Relaxed structures: Sr3HfTi2O9

Hydrostatic pressure was applied to Sr3HfTi2O9. The atoms and the lattice relaxed at each pressure.

Sr3HfTi2O9 (P4/mmm), unstable to distortion according to a learned potential, relaxed in PBEsol (VASP):
{"group": "P4/mmm", "cell": {"a": 3.981, "c": 11.844}, "sites": [["Hf", "1c", 0.5, 0.5, 0], ["O", "1d", 0.5, 0.5, 0.5], ["O", "2f", 0, 0.5, 0], ["O", "2h", 0.5, 0.5, 0.1752], ["O", "4i", 0, 0.5, 0.3372], ["Sr", "1b", 0, 0, 0.5], ["Sr", "2g", 0, 0, 0.1772], ["Ti", "2h", 0.5, 0.5, 0.337]]}

Sr3HfTi2O9 (P4/mmm), at 2.5 GPa, relaxed in PBEsol (VASP):
{"group": "P4/mmm", "cell": {"a": 3.963, "c": 11.792}, "sites": [["Hf", "1c", 0.5, 0.5, 0], ["O", "1d", 0.5, 0.5, 0.5], ["O", "2f", 0, 0.5, 0], ["O", "2h", 0.5, 0.5, 0.1752], ["O", "4i", 0, 0.5, 0.3372], ["Sr", "1b", 0, 0, 0.5], ["Sr", "2g", 0, 0, 0.1769], ["Ti", "2h", 0.5, 0.5, 0.337]]}

Sr3HfTi2O9 (P4/mmm), at 5 GPa, relaxed in PBEsol (VASP):
{"group": "P4/mmm", "cell": {"a": 3.946, "c": 11.743}, "sites": [["Hf", "1c", 0.5, 0.5, 0], ["O", "1d", 0.5, 0.5, 0.5], ["O", "2f", 0, 0.5, 0], ["O", "2h", 0.5, 0.5, 0.1751], ["O", "4i", 0, 0.5, 0.3372], ["Sr", "1b", 0, 0, 0.5], ["Sr", "2g", 0, 0, 0.1767], ["Ti", "2h", 0.5, 0.5, 0.337]]}

Sr3HfTi2O9 (P4/mmm), at 7.5 GPa, relaxed in PBEsol (VASP):
{"group": "P4/mmm", "cell": {"a": 3.93, "c": 11.696}, "sites": [["Hf", "1c", 0.5, 0.5, 0], ["O", "1d", 0.5, 0.5, 0.5], ["O", "2f", 0, 0.5, 0], ["O", "2h", 0.5, 0.5, 0.1751], ["O", "4i", 0, 0.5, 0.3372], ["Sr", "1b", 0, 0, 0.5], ["Sr", "2g", 0, 0, 0.1765], ["Ti", "2h", 0.5, 0.5, 0.337]]}
